Relaxed structures: HfZr3S4Se4

In HfZr3S4Se4, one S atom in 8 (site 2 of 4) was replaced by P, Sb or Bi. All runs used one cell of 24 atoms, in which the atoms and the lattice relaxed.

HfZr3S4Se4 (P1), relaxed in r2SCAN+D3(BJ):
24
Lattice="-1.6205 -3.7195 6.2274 1.6203 -3.7194 -6.2274 10.9366 1.86 6.1152" pbc="T T T"
Hf 0.807 -5.579 -3.056
Hf 0.807 -1.86 -3.056
Se 2.078 -3.719 -1.633
Se 7.978 -3.719 -0.239
Zr 12.539 -1.86 -0.062
S 4.794 -1.859 0.054
S 1.064 -5.579 1.461
Zr 5.891 -3.72 1.45
S 1.064 -1.86 1.461
Se 10.464 -1.859 1.648
S 6.98 -5.579 2.849
S 6.98 -1.859 2.849
Se 3.785 -3.718 3.113
Se 3.785 0.001 3.113
Zr 5.066 -5.581 4.558
Se 0.458 -3.719 4.594
Zr 5.066 -1.862 4.558
S 9.844 -3.719 4.753
S 9.844 0 4.753
Se 6.357 -3.719 5.988
Zr 10.919 -1.86 6.166
S 3.174 -1.859 6.282
Zr 4.27 -3.72 7.678
Se 8.843 -1.859 7.875

HfZr3S4Se4 (started in P1), relaxed in rVV10 (doubtful: it relaxed to a cell whose proportions differ from the given one's by over 8%):
{"group": "Cm", "cell": {"a": 25.062, "b": 3.754, "c": 6.496, "beta": 104.79}, "sites": [["Hf", "2a", 0.0005, 0.5, 0.4909], ["S", "2a", 0.0584, 0.5, 0.8791], ["S", "2a", 0.1912, 0.5, 0.3681], ["S", "2a", 0.3089, 0.5, 0.1492], ["S", "2a", 0.4415, 0, 0.1036], ["Se", "2a", 0.0675, 0, 0.3923], ["Se", "2a", 0.182, 0, 0.8594], ["Se", "2a", 0.3172, 0, 0.6609], ["Se", "2a", 0.4333, 0.5, 0.5875], ["Zr", "2a", 0.2495, 0.5, 0.759], ["Zr", "2a", 0.2501, 0, 0.259], ["Zr", "2a", 0.4999, 0.5, 0.9909]]}

P substituting for S (site 2 of 4) in HfZr3S4Se4 (P1), 1 in 8, relaxed in r2SCAN+D3(BJ):
24
Lattice="-1.6602 -3.7223 6.2171 1.6797 -3.7219 -6.2118 10.7752 1.8287 5.9753" pbc="T T T"
Zr 1.666 -3.721 -6.15
Hf 0.869 -5.582 -3.029
Hf 0.833 -1.86 -3.038
Se 2.112 -3.702 -1.598
Se 7.939 -3.74 -0.297
P 4.701 -1.882 -0.052
Zr -0.005 -3.722 0.063
Zr 5.828 -3.722 1.367
S 1.063 -5.578 1.482
S 1.064 -1.858 1.478
Se 10.36 -1.904 1.527
S 6.919 -5.597 2.776
S 6.904 -1.874 2.788
Se 3.709 -3.735 3.033
Se 3.698 -0.027 3.032
Zr 4.99 -5.601 4.484
Zr 4.964 -1.878 4.475
S 9.723 -3.758 4.617
Se 0.441 -3.731 4.614
S 9.701 -0.035 4.618
Se 6.268 -3.73 5.92
S 3.074 -1.881 6.173
Zr 4.156 -3.756 7.581
Se 8.686 -1.888 7.74

P substituting for S (site 2 of 4) in HfZr3S4Se4 (P1), 1 in 8, relaxed in rVV10 (doubtful: it relaxed to a cell whose proportions differ from the given one's by over 8%):
24
Lattice="-1.6688 -3.756 6.2737 1.6932 -3.7579 -6.2685 10.8079 1.8389 6.0198" pbc="T T T"
Zr 1.676 -3.756 -6.201
Hf 0.874 -5.635 -3.051
Hf 0.834 -1.878 -3.059
Se 2.148 -3.736 -1.599
Se 8.003 -3.781 -0.309
P 4.706 -1.903 -0.066
Zr -0.006 -3.758 0.068
Zr 5.855 -3.754 1.365
S 1.079 -5.63 1.502
S 1.078 -1.875 1.498
Se 10.365 -1.931 1.53
S 6.961 -5.653 2.792
S 6.947 -1.896 2.805
Se 3.699 -3.775 3.045
Se 3.686 -0.032 3.044
Zr 5.012 -5.657 4.515
Zr 4.982 -1.9 4.505
Se 0.466 -3.765 4.67
S 9.737 -3.801 4.658
S 9.713 -0.043 4.659
Se 6.321 -3.766 5.964
S 3.075 -1.902 6.218
Zr 4.173 -3.799 7.637
Se 8.68 -1.913 7.801

P substituting for S (site 2 of 4) in HfZr3S4Se4 (P1), 1 in 8, relaxed in HSE06+D3(BJ):
24
Lattice="-1.6089 -3.6601 6.1083 1.641 -3.6749 -6.1087 10.3966 1.7871 5.852" pbc="T T T"
Hf 0.865 -5.503 -2.986
Hf 0.817 -1.835 -2.994
Se 2.12 -3.64 -1.561
Se 7.74 -3.7 -0.298
Zr 12.022 -1.886 -0.206
P 4.463 -1.868 -0.067
Zr 5.637 -3.676 1.334
S 1.099 -5.493 1.442
S 1.098 -1.827 1.44
Se 9.951 -1.898 1.463
S 6.747 -5.526 2.724
S 6.73 -1.856 2.74
Se 3.523 -3.69 2.969
Se 3.507 -0.037 2.973
Zr 4.825 -5.525 4.402
Zr 4.792 -1.857 4.393
Se 0.492 -3.672 4.542
S 9.328 -3.718 4.502
S 9.297 -0.051 4.508
Se 6.111 -3.68 5.814
Zr 10.397 -1.88 5.902
S 2.901 -1.858 6.063
Zr 4.004 -3.706 7.443
Se 8.321 -1.87 7.57

Sb substituting for S (site 2 of 4) in HfZr3S4Se4 (P1), 1 in 8, relaxed in r2SCAN+D3(BJ):
24
Lattice="-1.5997 -3.7304 6.1997 1.6001 -3.7321 -6.2006 11.1093 1.8657 6.1689" pbc="T T T"
Se 2.055 -3.728 -1.671
Se 8.108 -3.735 -0.165
Zr 12.665 -1.862 -0.025
Sb 4.412 -1.865 0.057
S 1.054 -5.597 1.409
S 1.055 -1.866 1.406
Zr 6.092 -3.765 1.557
Se 10.598 -1.869 1.685
S 7.114 -1.866 2.927
S 7.171 -5.596 2.955
Hf 11.891 -3.731 3.076
Hf 11.882 0 3.082
Se 3.893 -3.734 3.182
Se 3.894 0.003 3.184
Se 0.455 -3.734 4.529
Zr 5.263 -5.597 4.599
Zr 5.158 -1.866 4.616
S 9.99 -3.731 4.771
S 9.99 0 4.774
Se 6.509 -3.728 6.035
Zr 11.068 -1.869 6.175
S 3.327 -1.865 6.354
Zr 4.493 -3.698 7.758
Se 8.999 -1.862 7.883

Sb substituting for S (site 2 of 4) in HfZr3S4Se4 (P1), 1 in 8, relaxed in rVV10 (doubtful: it relaxed to a cell whose proportions differ from the given one's by over 8%):
24
Lattice="-1.6159 -3.7668 6.2615 1.616 -3.7671 -6.2616 11.1161 1.8835 6.2029" pbc="T T T"
Se 2.09 -3.762 -1.677
Se 8.152 -3.772 -0.18
Zr 12.681 -1.877 -0.053
Sb 4.399 -1.883 0.043
S 1.065 -5.65 1.424
S 1.068 -1.883 1.419
Zr 6.111 -3.802 1.563
Se 10.58 -1.888 1.671
S 7.136 -1.884 2.942
S 7.201 -5.65 2.971
Hf 11.906 -3.767 3.078
Hf 11.891 0 3.086
Se 3.869 -3.772 3.195
Se 3.869 0.004 3.196
Zr 5.267 -5.651 4.628
Se 0.473 -3.771 4.585
Zr 5.151 -1.884 4.648
S 9.978 -3.766 4.793
S 9.978 0 4.796
Se 6.538 -3.763 6.083
Zr 11.07 -1.889 6.208
S 3.308 -1.884 6.402
Zr 4.495 -3.732 7.824
Se 8.965 -1.878 7.93

Sb substituting for S (site 2 of 4) in HfZr3S4Se4 (P1), 1 in 8, relaxed in HSE06+D3(BJ):
24
Lattice="-1.5783 -3.6724 6.1082 1.5837 -3.6732 -6.1073 10.6631 1.8276 5.9956" pbc="T T T"
Se 2.07 -3.664 -1.625
Se 7.869 -3.687 -0.201
Zr 12.203 -1.84 -0.112
Sb 4.2 -1.844 0.019
S 1.083 -5.508 1.387
S 1.086 -1.834 1.379
Zr 5.863 -3.707 1.502
Se 10.144 -1.85 1.566
S 6.949 -5.513 2.881
Hf 11.452 -3.683 2.946
S 6.892 -1.841 2.865
Hf 11.437 -0.008 2.953
Se 3.665 -3.684 3.082
Se 3.663 0 3.084
Zr 5.03 -5.514 4.495
Se 0.488 -3.675 4.483
Zr 4.919 -1.843 4.51
S 9.536 -3.682 4.608
S 9.532 -0.011 4.612
Se 6.289 -3.665 5.909
Zr 10.631 -1.85 5.998
S 3.089 -1.844 6.22
Zr 4.28 -3.645 7.61
Se 8.563 -1.84 7.671

Bi substituting for S (site 2 of 4) in HfZr3S4Se4 (P1), 1 in 8, relaxed in r2SCAN+D3(BJ):
24
Lattice="-1.5789 -3.731 6.193 1.5784 -3.7308 -6.193 11.2767 1.8662 6.2422" pbc="T T T"
Se 2.029 -3.734 -1.699
Se 8.21 -3.735 -0.112
Bi 4.378 -1.865 0.126
S 1.043 -5.596 1.38
S 1.035 -1.866 1.378
Zr 6.23 -3.771 1.627
Se 10.725 -1.864 1.743
S 7.296 -5.596 3.027
S 7.231 -1.865 2.99
Hf 12.022 -3.73 3.131
Hf 12.022 0.001 3.135
Se 3.993 -3.736 3.24
Se 3.993 0.006 3.241
Se 0.45 -3.728 4.494
Zr 5.393 -5.596 4.649
Zr 5.261 -1.865 4.671
S 10.125 -3.73 4.828
S 10.133 0 4.829
Se 6.631 -3.726 6.081
Zr 11.207 -5.591 6.226
Zr 11.21 -1.87 6.226
S 3.456 -1.865 6.425
Zr 4.65 -3.689 7.82
Se 9.147 -1.865 7.934

Bi substituting for S (site 2 of 4) in HfZr3S4Se4 (P1), 1 in 8, relaxed in rVV10 (doubtful: it relaxed to a cell whose proportions differ from the given one's by over 8%):
24
Lattice="-1.5918 -3.7659 6.2523 1.5902 -3.7648 -6.2521 11.2848 1.885 6.2813" pbc="T T T"
Se 2.063 -3.768 -1.704
Se 8.253 -3.769 -0.126
Bi 4.354 -1.883 0.116
S 1.057 -5.648 1.394
S 1.048 -1.884 1.391
Zr 6.252 -3.808 1.636
Se 10.705 -1.88 1.736
S 7.329 -5.648 3.048
S 7.255 -1.881 3.009
Hf 12.036 -3.763 3.14
Hf 12.035 0.003 3.146
Se 3.966 -3.772 3.253
Se 3.965 0.01 3.253
Se 0.472 -3.763 4.547
Zr 5.398 -5.646 4.68
Zr 5.252 -1.881 4.703
S 10.111 -3.763 4.855
S 10.122 0.002 4.857
Se 6.661 -3.759 6.127
Zr 11.207 -5.639 6.265
Zr 11.212 -1.887 6.265
S 3.439 -1.881 6.477
Zr 4.66 -3.721 7.888
Se 9.114 -1.88 7.987
